Relaxed structures: Mg3Cd4ZnO8

One point defect at a time was put into Mg3Cd4ZnO8: O vacancy (next to 1 Cd and 5 Mg); Mg vacancy (site 2 of 2); Cd vacancy (site 2 of 3). The perfect cell has 32 atoms. Its lattice was held, and the atoms relaxed.

A neutral O vacancy (next to 1 Cd and 5 Mg) in Mg3Cd4ZnO8 (Pmm2), 32-atom cell, relaxed in r2SCAN:
31
Lattice="6.3449 0 0 0 -6.373 0 -3.1725 0 -8.9685" pbc="T T T"
Zn 3.172 -3.187 -8.872
Cd 0 0 -8.945
O -1.554 -4.64 -8.843
O 1.554 -4.64 -8.843
O -1.554 -1.733 -8.843
O 1.554 -1.733 -8.843
Cd 3.172 0 -8.214
O 0 -3.187 -6.75
O 3.172 -3.187 -6.808
Mg -1.486 -4.668 -6.749
Mg 1.486 -4.668 -6.749
Mg -1.486 -1.705 -6.749
Mg 1.486 -1.705 -6.749
O 0 0 -6.698
O -1.611 -4.916 -4.717
O 1.611 -4.916 -4.717
O -1.611 -1.457 -4.717
O 1.611 -1.457 -4.717
Mg 0 0 -4.635
Cd 3.172 -3.187 -4.519
Mg 3.172 0 -4.514
Cd 0 -3.187 -4.449
O 0 0 -2.565
O 3.172 0 -2.427
Cd 1.559 -4.812 -2.195
Cd 4.785 -4.812 -2.195
O 3.172 -3.187 -2.185
Cd 1.559 -1.561 -2.195
Cd 4.785 -1.561 -2.195
O 0 -3.187 -2.138
Zn 3.172 -3.187 -0.004

A neutral O vacancy (next to 1 Cd and 5 Mg) in Mg3Cd4ZnO8 (Pmm2), 32-atom cell, relaxed in PBEsol:
31
Lattice="6.3362 0 0 0 -6.3602 0 -3.1681 0 -8.961" pbc="T T T"
Zn 3.168 -3.18 -8.869
Cd 0 0 -8.937
O -1.556 -4.63 -8.841
O 1.556 -4.63 -8.841
O -1.556 -1.73 -8.841
O 1.556 -1.73 -8.841
Cd 3.168 0 -8.238
O 3.168 -3.18 -6.803
Mg -1.486 -4.66 -6.744
Mg 1.486 -4.66 -6.744
O 0 -3.18 -6.746
Mg -1.486 -1.701 -6.744
Mg 1.486 -1.701 -6.744
O 0 0 -6.693
O -1.612 -4.907 -4.71
O 1.612 -4.907 -4.71
O -1.612 -1.453 -4.71
O 1.612 -1.453 -4.71
Mg 0 0 -4.622
Cd 3.168 -3.18 -4.511
Mg 3.168 0 -4.498
Cd 0 -3.18 -4.442
O 0 0 -2.554
O 3.168 0 -2.413
Cd 1.558 -4.801 -2.192
Cd 4.779 -4.801 -2.192
O 3.168 -3.18 -2.18
Cd 1.558 -1.559 -2.192
Cd 4.779 -1.559 -2.192
O 0 -3.18 -2.134
Zn 3.168 -3.18 -0.008

A neutral Mg vacancy (site 2 of 2) in Mg3Cd4ZnO8 (Pmm2), 32-atom cell, spin-polarized, relaxed in r2SCAN:
31
Lattice="6.3449 0 0 0 -6.373 0 -3.1725 0 -8.9685" pbc="T T T"
Zn 0 -3.187 -8.864
Zn 3.172 -3.187 -8.869
O -1.602 -4.65 -8.813
O 1.602 -4.65 -8.813
O -1.602 -1.723 -8.813
O 1.602 -1.723 -8.813
Cd 0 0 -8.848
O 0 -3.187 -6.851
O 3.172 -3.187 -6.76
O 3.172 0 -6.794
Mg -1.642 -4.815 -6.712
Mg 1.642 -4.815 -6.712
Mg -1.642 -1.558 -6.712
Mg 1.642 -1.558 -6.712
O 0 0 -6.646
O -1.451 -4.771 -4.641
O 1.451 -4.771 -4.641
Cd 0 -3.187 -4.576
O -1.451 -1.602 -4.641
O 1.451 -1.602 -4.641
Mg 0 0 -4.599
Cd 3.172 -3.187 -4.523
O 0 0 -2.409
Cd 1.608 -4.794 -2.288
Cd 4.737 -4.794 -2.288
Cd 1.608 -1.579 -2.288
Cd 4.737 -1.579 -2.288
O 0 -3.187 -2.079
O 3.172 -3.187 -2.079
O 3.172 0 -2.078
Cd 0 0 -0.03

A neutral Mg vacancy (site 2 of 2) in Mg3Cd4ZnO8 (Pmm2), 32-atom cell, spin-polarized, relaxed in PBEsol:
31
Lattice="6.3362 0 0 0 -6.3602 0 -3.1681 0 -8.961" pbc="T T T"
Zn 0 -3.18 -8.856
Zn 3.168 -3.18 -8.868
O -1.601 -4.639 -8.821
O 1.601 -4.639 -8.821
O -1.601 -1.722 -8.821
O 1.601 -1.722 -8.821
Cd 0 0 -8.84
O 0 -3.18 -6.85
O 3.168 -3.18 -6.762
O 3.168 0 -6.788
Mg -1.634 -4.798 -6.707
Mg 1.634 -4.798 -6.707
Mg -1.634 -1.562 -6.707
Mg 1.634 -1.562 -6.707
O 0 0 -6.643
O -1.453 -4.761 -4.625
O 1.453 -4.761 -4.625
Cd 0 -3.18 -4.574
O -1.453 -1.599 -4.625
O 1.453 -1.599 -4.625
Mg 0 0 -4.585
Cd 3.168 -3.18 -4.522
O 0 0 -2.398
Cd 1.605 -4.781 -2.287
Cd 4.731 -4.781 -2.287
Cd 1.605 -1.579 -2.287
Cd 4.731 -1.579 -2.287
O 0 -3.18 -2.059
O 3.168 -3.18 -2.079
O 3.168 0 -2.074
Cd 0 0 -0.024

A neutral Cd vacancy (site 2 of 3) in Mg3Cd4ZnO8 (Pmm2), 32-atom cell, spin-polarized, relaxed in r2SCAN:
31
Lattice="6.3449 0 0 0 -6.373 0 -3.1725 0 -8.9685" pbc="T T T"
Cd 0 0 -8.912
O -1.458 -4.557 -8.819
O 1.458 -4.557 -8.819
Zn 0 -3.187 -8.809
Zn 3.172 -3.187 -8.847
O -1.458 -1.816 -8.819
O 1.458 -1.816 -8.819
Mg -1.644 -4.841 -6.755
Mg 1.644 -4.841 -6.755
O 3.172 -3.187 -6.814
Mg -1.644 -1.532 -6.755
Mg 1.644 -1.532 -6.755
O 0 -3.187 -6.734
O 0 0 -6.68
O 3.172 0 -6.644
O -1.587 -4.892 -4.646
O 1.587 -4.892 -4.646
O -1.587 -1.481 -4.646
O 1.587 -1.481 -4.646
Mg 0 0 -4.611
Mg 3.172 0 -4.582
Cd 0 -3.187 -4.522
Cd 3.172 -3.187 -4.524
O 0 0 -2.54
O 3.172 0 -2.381
Cd 1.558 -4.811 -2.178
Cd 4.787 -4.811 -2.178
O 3.172 -3.187 -2.196
Cd 1.558 -1.562 -2.178
Cd 4.787 -1.562 -2.178
O 0 -3.187 -2.053

A neutral Cd vacancy (site 2 of 3) in Mg3Cd4ZnO8 (Pmm2), 32-atom cell, spin-polarized, relaxed in PBEsol:
31
Lattice="6.3362 0 0 0 -6.3602 0 -3.1681 0 -8.961" pbc="T T T"
Cd 0 0 -8.905
O -1.461 -4.554 -8.824
O 1.461 -4.554 -8.824
Zn 0 -3.18 -8.8
Zn 3.168 -3.18 -8.847
O -1.461 -1.807 -8.824
O 1.461 -1.807 -8.824
Mg -1.633 -4.822 -6.752
Mg 1.633 -4.822 -6.752
O 3.168 -3.18 -6.815
Mg -1.633 -1.538 -6.752
Mg 1.633 -1.538 -6.752
O 0 -3.18 -6.722
O 0 0 -6.674
O 3.168 0 -6.636
O -1.586 -4.882 -4.633
O 1.586 -4.882 -4.633
O -1.586 -1.478 -4.633
O 1.586 -1.478 -4.633
Mg 0 0 -4.598
Mg 3.168 0 -4.569
Cd 0 -3.18 -4.518
Cd 3.168 -3.18 -4.524
O 0 0 -2.531
O 3.168 0 -2.374
Cd 1.557 -4.799 -2.174
Cd 4.78 -4.799 -2.174
O 3.168 -3.18 -2.217
Cd 1.557 -1.561 -2.174
Cd 4.78 -1.561 -2.174
O 0 -3.18 -2.037
